Relaxed structures: BN

Biaxial strain was applied to BN in the (001) plane. Positive strain is tensile. The atoms and the rest of the lattice relaxed, so that the only stress is the imposed one.

BN (F-43m), relaxed in BLYP (VASP):
{"group": "F-43m", "cell": {"a": 3.646}, "sites": [["B", "4a", 0, 0, 0], ["N", "4d", 0.25, 0.25, 0.75]]}

BN (F-43m), relaxed in RPBE (SIESTA):
{"group": "F-43m", "cell": {"a": 3.639}, "sites": [["B", "4a", 0, 0, 0], ["N", "4d", 0.25, 0.25, 0.75]]}

BN (F-43m), -2% biaxial strain in the (001) plane, relaxed in PBEsol (Quantum ESPRESSO):
{"group": "I-4m2", "cell": {"a": 2.5, "c": 3.64}, "sites": [["B", "2a", 0, 0, 0], ["N", "2c", 0, 0.5, 0.25]]}

BN (F-43m), -2% biaxial strain in the (001) plane, relaxed in BLYP (VASP):
{"group": "I-4m2", "cell": {"a": 2.527, "c": 3.674}, "sites": [["B", "2a", 0, 0, 0], ["N", "2c", 0, 0.5, 0.25]]}

BN (F-43m), -2% biaxial strain in the (001) plane, relaxed in RPBE (SIESTA):
{"group": "I-4m2", "cell": {"a": 2.521, "c": 3.669}, "sites": [["B", "2a", 0, 0, 0], ["N", "2c", 0, 0.5, 0.25]]}

BN (F-43m), -1% biaxial strain in the (001) plane, relaxed in PBEsol (Quantum ESPRESSO):
{"group": "I-4m2", "cell": {"a": 2.525, "c": 3.624}, "sites": [["B", "2a", 0, 0, 0], ["N", "2c", 0, 0.5, 0.25]]}

BN (F-43m), -1% biaxial strain in the (001) plane, relaxed in BLYP (VASP):
{"group": "I-4m2", "cell": {"a": 2.552, "c": 3.66}, "sites": [["B", "2a", 0, 0, 0], ["N", "2c", 0, 0.5, 0.25]]}

BN (F-43m), -1% biaxial strain in the (001) plane, relaxed in RPBE (SIESTA):
{"group": "I-4m2", "cell": {"a": 2.547, "c": 3.654}, "sites": [["B", "2a", 0, 0, 0], ["N", "2c", 0, 0.5, 0.25]]}

BN (F-43m), +1% biaxial strain in the (001) plane, relaxed in PBEsol (Quantum ESPRESSO):
{"group": "I-4m2", "cell": {"a": 2.576, "c": 3.591}, "sites": [["B", "2a", 0, 0, 0], ["N", "2c", 0, 0.5, 0.25]]}

BN (F-43m), +1% biaxial strain in the (001) plane, relaxed in BLYP (VASP):
{"group": "I-4m2", "cell": {"a": 2.604, "c": 3.632}, "sites": [["B", "2a", 0, 0, 0], ["N", "2d", 0, 0.5, 0.75]]}

BN (F-43m), +1% biaxial strain in the (001) plane, relaxed in RPBE (SIESTA):
{"group": "I-4m2", "cell": {"a": 2.599, "c": 3.623}, "sites": [["B", "2a", 0, 0, 0], ["N", "2d", 0, 0.5, 0.75]]}

BN (F-43m), +2% biaxial strain in the (001) plane, relaxed in PBEsol (Quantum ESPRESSO):
{"group": "I-4m2", "cell": {"a": 2.602, "c": 3.574}, "sites": [["B", "2a", 0, 0, 0], ["N", "2c", 0, 0.5, 0.25]]}

BN (F-43m), +2% biaxial strain in the (001) plane, relaxed in BLYP (VASP):
{"group": "I-4m2", "cell": {"a": 2.63, "c": 3.618}, "sites": [["B", "2a", 0, 0, 0], ["N", "2d", 0, 0.5, 0.75]]}

BN (F-43m), +2% biaxial strain in the (001) plane, relaxed in RPBE (SIESTA):
{"group": "I-4m2", "cell": {"a": 2.624, "c": 3.606}, "sites": [["B", "2a", 0, 0, 0], ["N", "2d", 0, 0.5, 0.75]]}

BN (F-43m), +2% biaxial strain in the (001) plane, other dimensions held, relaxed in PBEsol (Quantum ESPRESSO):
{"group": "I-4m2", "cell": {"a": 2.602, "c": 3.607}, "sites": [["B", "2a", 0, 0, 0], ["N", "2c", 0, 0.5, 0.25]]}

BN (F-43m), +2% biaxial strain in the (001) plane, other dimensions held, relaxed in BLYP (VASP):
{"group": "I-4m2", "cell": {"a": 2.63, "c": 3.646}, "sites": [["B", "2a", 0, 0, 0], ["N", "2d", 0, 0.5, 0.75]]}

BN (F-43m), +2% biaxial strain in the (001) plane, other dimensions held, relaxed in RPBE (SIESTA):
{"group": "I-4m2", "cell": {"a": 2.624, "c": 3.639}, "sites": [["B", "2a", 0, 0, 0], ["N", "2d", 0, 0.5, 0.75]]}
